Relaxed structures: Pd3Sn

In Pd3Sn, a fraction x of the Pd atoms was replaced by Ni. Every composition used one cell of 8 atoms with 6 of these sites, and the atoms and the lattice relaxed.

Pd3Sn (Pm-3m), relaxed in SOGGA11 (VASP):
{"group": "Pm-3m", "cell": {"a": 4.042}, "sites": [["Pd", "3c", 0, 0.5, 0.5], ["Sn", "1a", 0, 0, 0]]}

NiPd2Sn (P4/mmm), relaxed in r2SCAN (VASP):
{"group": "P4/mmm", "cell": {"a": 3.92, "c": 3.906}, "sites": [["Ni", "1c", 0.5, 0.5, 0], ["Pd", "2e", 0, 0.5, 0.5], ["Sn", "1a", 0, 0, 0]]}

NiPd2Sn (P4/mmm), relaxed in SOGGA11 (VASP):
{"group": "P4/mmm", "cell": {"a": 3.986, "c": 3.949}, "sites": [["Ni", "1c", 0.5, 0.5, 0], ["Pd", "2e", 0, 0.5, 0.5], ["Sn", "1a", 0, 0, 0]]}

NiPd2Sn (P4/mmm), relaxed in LDA (Quantum ESPRESSO):
{"group": "P4/mmm", "cell": {"a": 3.858, "c": 3.844}, "sites": [["Ni", "1c", 0.5, 0.5, 0], ["Pd", "2e", 0, 0.5, 0.5], ["Sn", "1a", 0, 0, 0]]}

Ni2PdSn (P4/mmm), relaxed in SOGGA11 (VASP):
{"group": "P4/mmm", "cell": {"a": 3.921, "c": 3.855}, "sites": [["Ni", "2e", 0, 0.5, 0.5], ["Pd", "1c", 0.5, 0.5, 0], ["Sn", "1a", 0, 0, 0]]}

Ni5PdSn2 (I4/mmm), relaxed in PBEsol (VASP):
{"group": "I4/mmm", "cell": {"a": 5.323, "c": 7.37}, "sites": [["Ni", "2a", 0, 0, 0], ["Ni", "8f", 0.25, 0.25, 0.25], ["Pd", "2b", 0, 0, 0.5], ["Sn", "4c", 0, 0.5, 0]]}

Ni5PdSn2 (I4/mmm), relaxed in SOGGA11 (VASP):
{"group": "I4/mmm", "cell": {"a": 5.479, "c": 7.673}, "sites": [["Ni", "2a", 0, 0, 0], ["Ni", "8f", 0.25, 0.25, 0.25], ["Pd", "2b", 0, 0, 0.5], ["Sn", "4c", 0, 0.5, 0]]}

Ni3Sn (Pm-3m), relaxed in SOGGA11 (VASP):
{"group": "Pm-3m", "cell": {"a": 3.818}, "sites": [["Ni", "3c", 0, 0.5, 0.5], ["Sn", "1a", 0, 0, 0]]}
